Relaxed structures: CrOBr

One point defect at a time was put into CrOBr: O vacancy; Cr vacancy; Br vacancy. The perfect cell has 24 atoms. Its lattice was held, and the atoms relaxed.

CrOBr (Pmmn), spin-polarized, relaxed in rev-vdW-DF2 (VASP):
{"group": "Pmmn", "origin": 2, "cell": {"a": 3.286, "b": 3.852, "c": 8.237}, "sites": [["Br", "2b", 0.25, 0.75, 0.1749], ["Cr", "2a", 0.25, 0.25, 0.6012], ["O", "2b", 0.25, 0.75, 0.5483]]}

A neutral O vacancy in CrOBr (Pmmn), 24-atom cell, spin-polarized, relaxed in rev-vdW-DF2 (VASP):
{"group": "Fmm2", "cell": {"a": 7.703, "b": 13.145, "c": 16.474}, "sites": [["Br", "4a", 0, 0, 0.0386], ["Br", "4a", 0, 0, 0.5327], ["Br", "8c", 0, 0.25, 0.5382], ["Br", "16e", 0.2452, 0.1241, 0.2131], ["Cr", "8b", 0.25, 0.25, 0.3237], ["Cr", "8c", 0, 0.1239, 0.9256], ["Cr", "8c", 0, 0.1282, 0.425], ["Cr", "8d", 0.2459, 0, 0.3265], ["O", "4a", 0, 0, 0.8524], ["O", "8c", 0, 0.2474, 0.8505], ["O", "16e", 0.2465, 0.1239, 0.3985]]}

A neutral Cr vacancy in CrOBr (Pmmn), 24-atom cell, spin-polarized, relaxed in rev-vdW-DF2 (VASP):
{"group": "Fmm2", "cell": {"a": 7.703, "b": 13.145, "c": 16.474}, "sites": [["Br", "8b", 0.25, 0.25, 0.0905], ["Br", "8c", 0, 0.1233, 0.9105], ["Br", "8c", 0, 0.1268, 0.4096], ["Br", "8d", 0.2424, 0, 0.0898], ["Cr", "4a", 0, 0, 0.7994], ["Cr", "8c", 0, 0.2457, 0.3015], ["Cr", "16e", 0.2424, 0.1235, 0.2032], ["O", "8b", 0.25, 0.25, 0.276], ["O", "8c", 0, 0.1278, 0.7273], ["O", "8c", 0, 0.1441, 0.2193], ["O", "8d", 0.2328, 0, 0.7689]]}

A neutral Br vacancy in CrOBr (Pmmn), 24-atom cell, spin-polarized, relaxed in rev-vdW-DF2 (VASP):
{"group": "Fmm2", "cell": {"a": 7.703, "b": 13.145, "c": 16.474}, "sites": [["Br", "4a", 0, 0, 0.3353], ["Br", "8c", 0, 0.2402, 0.8367], ["Br", "16e", 0.2495, 0.125, 0.6627], ["Cr", "8b", 0.25, 0.25, 0.0504], ["Cr", "8c", 0, 0.1216, 0.953], ["Cr", "8c", 0, 0.1263, 0.4477], ["Cr", "8d", 0.2469, 0, 0.551], ["O", "4a", 0, 0, 0.0253], ["O", "4a", 0, 0, 0.522], ["O", "8c", 0, 0.2467, 0.5241], ["O", "16e", 0.2499, 0.124, 0.4759]]}
